Monoclinic K2InCoO4 from first principles

This crystal was built from Na2AuCoO4 (Amm2) by replacing Na by K, then replacing Au by In.

Our DFT code relaxed the cell in HSE06, with our DFT code's soft PAW datasets, plane waves to 420 eV, Gaussian smearing of 0.02 eV, and energies, forces and stresses corrected to twice the k-points along each axis by r2SCAN's change. A copy was also relaxed with r2SCAN (our DFT code).

Computing times, on virtual CPUs of a shared AMD EPYC server
Method | k-points | One run
HSE06 (our DFT code) | 2×2×2 | 2.5 min on 1 CPU
r2SCAN (our DFT code) | 5×4×4 | 4.7 min on 2 CPUs
r2SCAN+rVV10 (our DFT code) | 5×4×4 | 2 min on 2 CPUs
HLE17 (VASP) | 5×4×4 | not given
One run is the wall time to compute the 16-atom cell from scratch, at fixed geometry with those k-points, plus any analysis of its bands, orbitals and charges, which differs between methods. Semilocal runs correct the energies, forces and stresses of HSE06 (our DFT code) for a coarse k-mesh, and a single run's time leaves them out.

To within 0.02 Å, the relaxed crystal has the higher symmetry Amm2. In a test of crystals so near a higher symmetry, about one in twenty had stopped over 1 meV per atom short of its minimum. The HSE06 k-mesh is coarse, which can put its gap about 0.1 eV off. Bulk K2InCoO4 was computed with one antiparallel order, which can lower its symmetry. At its relaxed geometry under PBEsol, the parallel order ends within 15 meV per magnetic atom, so the true order is left open.

The crystal is monoclinic (Cm). Its primitive cell in extended XYZ format, in Å:
16
Lattice="-6.5174 0.1035 0 1.323 -4.0387 5.825 -1.323 4.0387 5.825" pbc="T T T"
O -5.91 2.539 7.108
O -4.587 -1.5 4.542
O -2.13 -0.698 1.338
O -2.131 -0.697 4.487
O -4.587 -1.5 7.108
O -5.91 2.539 4.542
O -2.131 -0.697 7.163
O -2.13 -0.698 10.312
K -5.153 -3.922 5.825
K -1.489 1.748 8.737
K -6.476 0.117 5.825
K -1.489 1.748 2.913
Co -4.654 2.949 5.825
Co -3.331 -1.09 5.825
In -3.402 -1.113 2.913
In -3.402 -1.113 8.738

Method | Band gap (eV) | Formation energy (eV/atom) | Volume per atom (Å³)
HSE06 | 3.06 | −1.355 | 19.07
r2SCAN | 1.49 | −1.441 | 18.41

PBEsol in our DFT code disagrees on the band gap, giving 0.46 eV. Local-orbital PBEsol in the program CP2K disagrees on the band gap, giving 0.56 eV. The hybrid LC-ωPBE in the program VASP has no result, as it failed a test of convergence. PBEsol+DMFT in the program w2dynamics has no result, as its self-consistent loop didn't settle.

At 0 K, HSE06 finds no imaginary vibration at the zone centre, though PBEsol in our DFT code finds almost no stiffness against one strain.